Relaxed structures: Ti2V2CN

Films of Ti2V2CN with (100) faces were cut to different thicknesses. Each has the bulk's composition, and bare surfaces. Indices refer to the conventional cell of the ordered crystal (C2/m). The in-plane lattice was held at the bulk's, and all atoms relaxed.

Ti2V2CN (C2/m), relaxed in PBEsol (VASP):
{"group": "C2/m", "cell": {"a": 9.033, "b": 6.795, "c": 5.947, "beta": 131.09}, "sites": [["C", "2a", 0, 0, 0], ["C", "2c", 0, 0, 0.5], ["N", "4i", 0.0104, 0.5, 0.7528], ["Ti", "4g", 0, 0.2992, 0], ["Ti", "4i", 0.2096, 0, 0.4577], ["V", "4h", 0, 0.2978, 0.5], ["V", "4i", 0.1991, 0, 0.9506]]}

The (100) surface of Ti2V2CN (C2/m), 3.4 Å film, relaxed in PBEsol (VASP):
12
Lattice="6.7949 0 0 0 5.9473 0 0 0 15.8532" pbc="T T F"
Ti 3.397 1.467 6.541
V 3.397 4.478 6.745
V 1.319 0.005 7.927
C 3.397 0.005 7.927
V 5.476 0.005 7.927
N 0 1.436 7.885
Ti 1.315 2.979 7.927
C 3.397 2.979 7.927
Ti 5.48 2.979 7.927
N 0 4.521 7.968
V 3.397 1.48 9.108
Ti 3.397 4.491 9.313

The (100) surface of Ti2V2CN (C2/m), 6.8 Å film, spin-polarized, relaxed in PBEsol (VASP):
24
Lattice="6.7949 0 0 0 5.9473 0 0 0 19.2556" pbc="T T F"
Ti 3.397 1.428 6.553
V 3.397 4.523 6.715
N 0 4.509 7.802
N 0 1.443 7.911
C 3.397 2.965 7.856
V 1.34 0.007 7.992
C 3.397 0.02 7.965
V 5.455 0.007 7.992
Ti 1.331 2.963 7.958
Ti 5.464 2.963 7.958
V 3.397 1.515 9.271
Ti 3.397 4.43 9.348
Ti 0 4.507 9.908
V 0 1.474 9.985
Ti 2.067 0.026 11.298
Ti 4.728 0.026 11.298
N 3.397 1.546 11.344
C 0 2.969 11.291
V 2.058 2.982 11.264
V 4.737 2.982 11.264
C 0 0.024 11.399
N 3.397 4.427 11.454
V 0 4.414 12.54
Ti 0 1.561 12.703

The (100) surface of Ti2V2CN (C2/m), 10.2 Å film, spin-polarized, relaxed in PBEsol (VASP):
36
Lattice="6.7949 0 0 0 5.9473 0 0 0 22.658" pbc="T T F"
Ti 3.397 1.435 6.555
V 3.397 4.515 6.715
N 0 4.51 7.786
N 0 1.442 7.912
Ti 1.33 2.964 7.942
C 3.397 2.965 7.866
Ti 5.465 2.964 7.942
V 1.335 0.003 7.996
C 3.397 0.017 7.961
V 5.46 0.003 7.996
V 3.397 1.514 9.277
Ti 3.397 4.433 9.356
Ti 0 4.48 9.91
V 0 1.492 9.978
C 0 0.01 11.329
Ti 2.034 0.01 11.329
Ti 4.761 0.01 11.329
N 3.397 1.541 11.259
C 0 2.984 11.329
V 2.022 2.984 11.329
V 4.773 2.984 11.329
N 3.397 4.426 11.399
Ti 0 1.488 12.748
V 0 4.476 12.68
Ti 3.397 1.535 13.302
V 3.397 4.454 13.381
V 1.335 0.018 14.662
C 3.397 0.003 14.697
V 5.46 0.018 14.662
Ti 1.33 3.004 14.716
Ti 5.465 3.004 14.716
N 0 4.526 14.746
C 3.397 3.003 14.792
N 0 1.458 14.872
V 3.397 1.453 15.943
Ti 3.397 4.533 16.103
